Relaxed structures: Ti2C

Films of Ti2C were cut with (10-10) or (11-20) faces. Each has the bulk's composition, and bare surfaces. The in-plane lattice was held at the bulk's, and all atoms relaxed.

The (10-10) surface of Ti2C (P-3m1), 10.5 Å film, relaxed in r2SCAN (our DFT code):
12
Lattice="3.0594 0 0 0 4.9148 0 0 0 22.6289" pbc="T T F"
Ti 0 1.159 6.716
C 1.53 4.884 7.256
Ti 0 3.73 8.225
Ti 1.53 1.162 9.108
C 0 4.895 9.995
Ti 1.53 3.761 10.879
Ti 0 1.153 11.75
C 1.53 0.02 12.634
Ti 0 3.753 13.521
Ti 1.53 1.185 14.404
C 0 0.031 15.373
Ti 1.53 3.756 15.913

The (10-10) surface of Ti2C (P-3m1), 10.5 Å film, relaxed in PBEsol (our DFT code):
12
Lattice="3.0324 0 0 0 4.8768 0 0 0 22.6289" pbc="T T F"
Ti 0 1.193 6.754
C 1.516 4.867 7.286
Ti 0 3.73 8.241
Ti 1.516 1.173 9.126
C 0 4.873 10.005
Ti 1.516 3.735 10.874
Ti 0 1.142 11.755
C 1.516 0.004 12.624
Ti 0 3.704 13.503
Ti 1.516 1.147 14.388
C 0 0.01 15.343
Ti 1.516 3.684 15.875

The (10-10) surface of Ti2C (P-3m1), 10.5 Å film, relaxed in r2SCAN+rVV10 (our DFT code):
12
Lattice="3.0528 0 0 0 4.898 0 0 0 22.6289" pbc="T T F"
Ti 0 1.155 6.716
C 1.526 4.865 7.264
Ti 0 3.709 8.234
Ti 1.526 1.163 9.113
C 0 4.879 9.997
Ti 1.526 3.742 10.88
Ti 0 1.156 11.749
C 1.526 0.019 12.632
Ti 0 3.735 13.515
Ti 1.526 1.189 14.394
C 0 0.033 15.365
Ti 1.526 3.743 15.913

The (10-10) surface of Ti2C (P-3m1), 10.5 Å film, relaxed in AM05 (SIESTA):
12
Lattice="3.0343 0 0 0 4.8786 0 0 0 22.6289" pbc="T T F"
Ti 0 1.199 6.756
C 1.517 4.859 7.267
Ti 0 3.727 8.241
Ti 1.517 1.173 9.123
C 0 4.873 10.006
Ti 1.517 3.733 10.875
Ti 0 1.146 11.754
C 1.517 0.006 12.623
Ti 0 3.705 13.506
Ti 1.517 1.152 14.388
C 0 0.02 15.362
Ti 1.517 3.68 15.873

The (11-20) surface of Ti2C (P-3m1), 9.1 Å film, relaxed in r2SCAN (our DFT code):
18
Lattice="4.9148 0 0 0 5.299 0 0 0 20.5808" pbc="T T F"
Ti 3.781 1.036 6.568
C 0 2.649 6.553
Ti 1.134 4.263 6.568
C 0 0 7.928
Ti 1.21 1.776 8.034
Ti 3.705 3.523 8.034
Ti 3.765 0.89 9.511
C 0 2.649 9.533
Ti 1.149 4.409 9.511
C 0 0 11.048
Ti 1.149 1.759 11.07
Ti 3.765 3.54 11.07
Ti 3.705 0.874 12.547
Ti 1.21 4.425 12.547
C 0 2.649 12.653
C 0 0 14.028
Ti 1.134 1.614 14.013
Ti 3.781 3.685 14.013

The (11-20) surface of Ti2C (P-3m1), 9.1 Å film, relaxed in PBEsol (our DFT code):
18
Lattice="4.8768 0 0 0 5.2522 0 0 0 20.5808" pbc="T T F"
Ti 3.748 1.016 6.599
C 0 2.626 6.572
Ti 1.128 4.237 6.599
C 0 0 7.961
Ti 1.198 1.76 8.049
Ti 3.679 3.492 8.049
Ti 3.734 0.882 9.513
C 0 2.626 9.54
Ti 1.143 4.37 9.513
C 0 0 11.041
Ti 1.143 1.744 11.068
Ti 3.734 3.508 11.068
Ti 3.679 0.866 12.532
Ti 1.198 4.386 12.532
C 0 2.626 12.62
C 0 0 14.009
Ti 1.128 1.611 13.981
Ti 3.748 3.642 13.981

The (11-20) surface of Ti2C (P-3m1), 9.1 Å film, relaxed in r2SCAN+rVV10 (our DFT code):
18
Lattice="4.898 0 0 0 5.2876 0 0 0 20.5808" pbc="T T F"
Ti 3.763 1.032 6.57
C 0 2.644 6.557
Ti 1.135 4.255 6.57
C 0 0 7.931
Ti 1.209 1.771 8.038
Ti 3.689 3.517 8.038
Ti 3.747 0.888 9.513
C 0 2.644 9.534
Ti 1.151 4.4 9.513
C 0 0 11.047
Ti 1.151 1.756 11.068
Ti 3.747 3.531 11.068
Ti 3.689 0.873 12.543
Ti 1.209 4.415 12.543
C 0 2.644 12.649
C 0 0 14.023
Ti 1.135 1.612 14.011
Ti 3.763 3.676 14.011

The (11-20) surface of Ti2C (P-3m1), 9.1 Å film, relaxed in AM05 (SIESTA):
18
Lattice="4.8786 0 0 0 5.2556 0 0 0 20.5808" pbc="T T F"
C 0 2.628 6.547
Ti 3.742 1.015 6.6
Ti 1.136 4.241 6.6
C 0 0 7.962
Ti 1.198 1.762 8.045
Ti 3.68 3.494 8.045
Ti 3.731 0.882 9.514
C 0 2.628 9.537
Ti 1.147 4.374 9.514
C 0 0 11.043
Ti 1.147 1.746 11.067
Ti 3.731 3.51 11.067
Ti 3.68 0.866 12.536
Ti 1.198 4.39 12.536
C 0 2.628 12.619
C 0 0 14.034
Ti 1.136 1.613 13.981
Ti 3.742 3.643 13.981
